Relaxed structures: In4GaAlP6

A uniaxial stress strained In4GaAlP6 along [100]. Positive strain is tensile. Indices refer to the conventional cell of the ordered crystal (Pm). The atoms and the rest of the lattice relaxed, so that the only stress is the imposed one.

In4GaAlP6 (Pm), -3% uniaxial strain along [100], relaxed in PBE (VASP):
{"group": "Pm", "cell": {"a": 6.9, "b": 4.147, "c": 10.105, "beta": 90.74}, "sites": [["Al", "1a", 0.0021, 0, 0], ["Ga", "1a", 0.3294, 0, 0.6668], ["In", "1a", 0.6659, 0, 0.3348], ["In", "1b", 0.1634, 0.5, 0.3346], ["In", "1b", 0.4954, 0.5, 0.9935], ["In", "1b", 0.8342, 0.5, 0.6755], ["P", "1a", 0.0034, 0, 0.2369], ["P", "1a", 0.3176, 0, 0.9048], ["P", "1a", 0.6549, 0, 0.59], ["P", "1b", 0.1802, 0.5, 0.5885], ["P", "1b", 0.5011, 0.5, 0.2457], ["P", "1b", 0.8524, 0.5, 0.9289]]}

In4GaAlP6 (Pm), -1.5% uniaxial strain along [100], relaxed in PBE (VASP):
{"group": "Pm", "cell": {"a": 7.007, "b": 4.123, "c": 10.081, "beta": 90.27}, "sites": [["Al", "1a", 0.0024, 0, 0.9998], ["Ga", "1a", 0.3301, 0, 0.6669], ["In", "1a", 0.6667, 0, 0.3345], ["In", "1b", 0.1647, 0.5, 0.334], ["In", "1b", 0.4965, 0.5, 0.9931], ["In", "1b", 0.8353, 0.5, 0.6747], ["P", "1a", 0.0023, 0, 0.2375], ["P", "1a", 0.3169, 0, 0.9056], ["P", "1a", 0.654, 0, 0.5904], ["P", "1b", 0.1797, 0.5, 0.5888], ["P", "1b", 0.5002, 0.5, 0.2459], ["P", "1b", 0.8511, 0.5, 0.9288]]}

In4GaAlP6 (Pm), +1.5% uniaxial strain along [100], relaxed in PBE (VASP):
{"group": "Pm", "cell": {"a": 7.22, "b": 4.082, "c": 10.028, "beta": 90.51}, "sites": [["Al", "1a", 0.0029, 0, 0.0006], ["Ga", "1a", 0.3306, 0, 0.333], ["In", "1a", 0.6685, 0, 0.6662], ["In", "1b", 0.1676, 0.5, 0.6672], ["In", "1b", 0.4986, 0.5, 0.0077], ["In", "1b", 0.8365, 0.5, 0.3269], ["P", "1a", 0.0008, 0, 0.7614], ["P", "1a", 0.3157, 0, 0.0929], ["P", "1a", 0.6519, 0, 0.4088], ["P", "1b", 0.1784, 0.5, 0.4108], ["P", "1b", 0.4991, 0.5, 0.7535], ["P", "1b", 0.8492, 0.5, 0.071]]}

In4GaAlP6 (Pm), +3% uniaxial strain along [100], relaxed in PBE (VASP):
{"group": "Pm", "cell": {"a": 7.327, "b": 4.064, "c": 10.0, "beta": 90.86}, "sites": [["Al", "1a", 0.0032, 0, 0.0008], ["Ga", "1a", 0.3308, 0, 0.333], ["In", "1a", 0.6692, 0, 0.6665], ["In", "1b", 0.1687, 0.5, 0.6679], ["In", "1b", 0.4995, 0.5, 0.0081], ["In", "1b", 0.8371, 0.5, 0.3276], ["P", "1a", 0.0001, 0, 0.7609], ["P", "1a", 0.3153, 0, 0.0923], ["P", "1a", 0.6512, 0, 0.4084], ["P", "1b", 0.178, 0.5, 0.4106], ["P", "1b", 0.4985, 0.5, 0.7531], ["P", "1b", 0.8484, 0.5, 0.0709]]}

In4GaAlP6 (Pm), +3% uniaxial strain along [100], other dimensions held, relaxed in PBE (VASP):
{"group": "Pm", "cell": {"a": 7.327, "b": 4.101, "c": 10.055, "beta": 90.15}, "sites": [["Al", "1a", 0.0034, 0, 0.0007], ["Ga", "1a", 0.3307, 0, 0.3329], ["In", "1a", 0.6691, 0, 0.6666], ["In", "1b", 0.1686, 0.5, 0.6679], ["In", "1b", 0.4995, 0.5, 0.0078], ["In", "1b", 0.8368, 0.5, 0.3275], ["P", "1a", 0.0002, 0, 0.761], ["P", "1a", 0.3155, 0, 0.0923], ["P", "1a", 0.6513, 0, 0.4086], ["P", "1b", 0.1777, 0.5, 0.4107], ["P", "1b", 0.4986, 0.5, 0.753], ["P", "1b", 0.8488, 0.5, 0.071]]}
